Relaxed structures: CoPt7

In CoPt7, one Co atom in 4 was replaced by Mn, Cu or Ir. All runs used one cell of 32 atoms, in which the atoms and the lattice relaxed.

Mn substituting for Co in CoPt7 (Fm-3m), 1 in 4, spin-polarized, relaxed in r2SCAN:
{"group": "Pm-3m", "cell": {"a": 7.83}, "sites": [["Co", "3c", 0, 0.5, 0.5], ["Mn", "1a", 0, 0, 0], ["Pt", "1b", 0.5, 0.5, 0.5], ["Pt", "3d", 0, 0, 0.5], ["Pt", "12i", 0, 0.2513, 0.2513], ["Pt", "12j", 0.2503, 0.2503, 0.5]]}

Mn substituting for Co in CoPt7 (Fm-3m), 1 in 4, spin-polarized, relaxed in PBEsol:
{"group": "Pm-3m", "cell": {"a": 7.772}, "sites": [["Co", "3c", 0, 0.5, 0.5], ["Mn", "1a", 0, 0, 0], ["Pt", "1b", 0.5, 0.5, 0.5], ["Pt", "3d", 0, 0, 0.5], ["Pt", "12i", 0, 0.2513, 0.2513], ["Pt", "12j", 0.2501, 0.2501, 0.5]]}

Cu substituting for Co in CoPt7 (Fm-3m), 1 in 4, spin-polarized, relaxed in r2SCAN:
{"group": "Pm-3m", "cell": {"a": 7.816}, "sites": [["Co", "3c", 0, 0.5, 0.5], ["Cu", "1a", 0, 0, 0], ["Pt", "1b", 0.5, 0.5, 0.5], ["Pt", "3d", 0, 0, 0.5], ["Pt", "12i", 0, 0.2506, 0.2506], ["Pt", "12j", 0.2502, 0.2502, 0.5]]}

Cu substituting for Co in CoPt7 (Fm-3m), 1 in 4, spin-polarized, relaxed in PBEsol:
{"group": "Pm-3m", "cell": {"a": 7.761}, "sites": [["Co", "3c", 0, 0.5, 0.5], ["Cu", "1a", 0, 0, 0], ["Pt", "1b", 0.5, 0.5, 0.5], ["Pt", "3d", 0, 0, 0.5], ["Pt", "12i", 0, 0.2511, 0.2511], ["Pt", "12j", 0.2501, 0.2501, 0.5]]}

Ir substituting for Co in CoPt7 (Fm-3m), 1 in 4, spin-polarized, relaxed in r2SCAN:
{"group": "Pm-3m", "cell": {"a": 7.832}, "sites": [["Co", "3c", 0, 0.5, 0.5], ["Ir", "1a", 0, 0, 0], ["Pt", "1b", 0.5, 0.5, 0.5], ["Pt", "3d", 0, 0, 0.5], ["Pt", "12i", 0, 0.2513, 0.2513], ["Pt", "12j", 0.2505, 0.2505, 0.5]]}

Ir substituting for Co in CoPt7 (Fm-3m), 1 in 4, spin-polarized, relaxed in PBEsol:
{"group": "Pm-3m", "cell": {"a": 7.773}, "sites": [["Co", "3c", 0, 0.5, 0.5], ["Ir", "1a", 0, 0, 0], ["Pt", "1b", 0.5, 0.5, 0.5], ["Pt", "3d", 0, 0, 0.5], ["Pt", "12i", 0, 0.2519, 0.2519], ["Pt", "12j", 0.2508, 0.2508, 0.5]]}
